Relaxed structures: ZrTi2O

One point defect at a time was put into ZrTi2O: Ti vacancy; Zr vacancy (4-fold site). The perfect cell has 32 atoms. Its lattice was held, and the atoms relaxed.

ZrTi2O (Cmmm), relaxed in PBE (Quantum ESPRESSO):
{"group": "Cmmm", "cell": {"a": 4.931, "b": 8.116, "c": 6.068}, "sites": [["O", "4e", 0.25, 0.25, 0], ["Ti", "8n", 0, 0.3367, 0.253], ["Zr", "2a", 0, 0, 0], ["Zr", "2d", 0, 0, 0.5]]}

A neutral Ti vacancy in ZrTi2O (Cmmm), 32-atom cell, relaxed in PBE (Quantum ESPRESSO):
31
Lattice="-4.9311 0 -6.0678 4.9311 0 -6.0678 -4.9311 -8.116 0" pbc="T T T"
Zr -2.466 -4.052 -9.114
Zr 0.058 -0.033 -9.087
Ti -7.397 -6.79 -7.624
Ti -2.466 -6.759 -7.565
Ti -4.933 -5.393 -7.577
Ti 0.002 -5.393 -7.577
Ti -4.947 -2.743 -7.627
Ti 0.016 -2.743 -7.627
Ti 2.466 -1.331 -7.636
Ti -2.466 -1.322 -7.523
O -8.624 -6.111 -6.078
O -6.17 -6.111 -6.078
Zr -2.466 -3.985 -6.073
Zr 2.466 -4.039 -6.067
O -3.74 -2.049 -6.101
O -1.191 -2.049 -6.101
O 1.248 -2.026 -6.081
O 3.683 -2.026 -6.081
Zr -4.91 -0.032 -6.086
Zr -0.022 -0.032 -6.086
O -3.705 -6.072 -6.032
O -1.226 -6.072 -6.032
Ti -4.88 -2.687 -4.562
Ti -0.051 -2.687 -4.562
Ti -7.397 -6.814 -4.538
Ti -2.466 -6.778 -4.529
Ti -4.971 -5.385 -4.517
Ti 0.04 -5.385 -4.517
Ti 2.466 -1.327 -4.52
Zr -2.466 -4.04 -3.016
Zr -0.058 -0.033 -3.02

A neutral Zr vacancy (4-fold site) in ZrTi2O (Cmmm), 32-atom cell, relaxed in PBE (Quantum ESPRESSO):
{"group": "Fmmm", "cell": {"a": 9.862, "b": 12.136, "c": 16.232}, "sites": [["O", "16n", 0.1222, 0, 0.3746], ["O", "16n", 0.131, 0, 0.1282], ["Ti", "16m", 0, 0.1222, 0.1642], ["Ti", "16m", 0, 0.1271, 0.3311], ["Ti", "32p", 0.2484, 0.1255, 0.4179], ["Zr", "4b", 0, 0, 0.5], ["Zr", "8d", 0.25, 0, 0.25], ["Zr", "8f", 0.25, 0.25, 0.25], ["Zr", "8h", 0, 0.2472, 0]]}
